Computed properties of Ca4AuCu3 (Pmm2)

The starting structure is a calculated one from the Alexandria database (agm006105173).

How was it computed?
The geometry is from r2SCAN (VASP, 520 eV cutoff) under symmetry constraints. Values from PBEsol (VASP) and the machine-learned potential PET-OMat-S follow a separate relaxation.

Computing times, on virtual CPUs of a shared Intel Xeon server
Method | k-points | One run
r2SCAN (VASP) | 10×9×4 | not given
r2SCAN (GPAW) | 10×9×4 | 10 min on 8 CPUs
PBEsol (VASP) | 10×9×4 | not given
MS0 (VASP) | 10×9×4 | not given
PET-OMat-S | n/a | under 1 s on 1 CPU
One run is the wall time to compute the 8-atom cell from scratch, at fixed geometry with those k-points, plus any analysis of its bands, orbitals and charges, which differs between methods.

The density of states is a broadened average over interpolated bands, and can be 20% or more from the value at the Fermi level itself.

What does the calculation predict?
Method | Formation energy (eV/atom) | Volume per atom (Å³) | Bulk modulus (GPa) | Density of states at E_F (states/eV per atom)
r2SCAN | −0.302 | 24.15 | n/a | 0.54
PBEsol | −0.277 | 23.34 | n/a | 0.56
PET-OMat-S | −0.325 | 24.30 | 40 | n/a

It has no band gap in r2SCAN.

What is known of its stability?
At 0 K, PET-OMat-S finds no imaginary vibration in a supercell of 32 atoms.

Where are the atoms?
Orthorhombic, Pmm2 (No. 25), with a = 4.134 Å, b = 4.329 Å, c = 10.797 Å
Ca 1a (0, 0, 0.0003), 1b (0, 1/2, 0.2872), 1c (1/2, 0, 0.5037), 1d (1/2, 1/2, 0.7845)
Cu 1a (0, 0, 0.6995), 1b (0, 1/2, 0.5878), 1c (1/2, 0, 0.2118)
Au 1d (1/2, 1/2, 0.0749)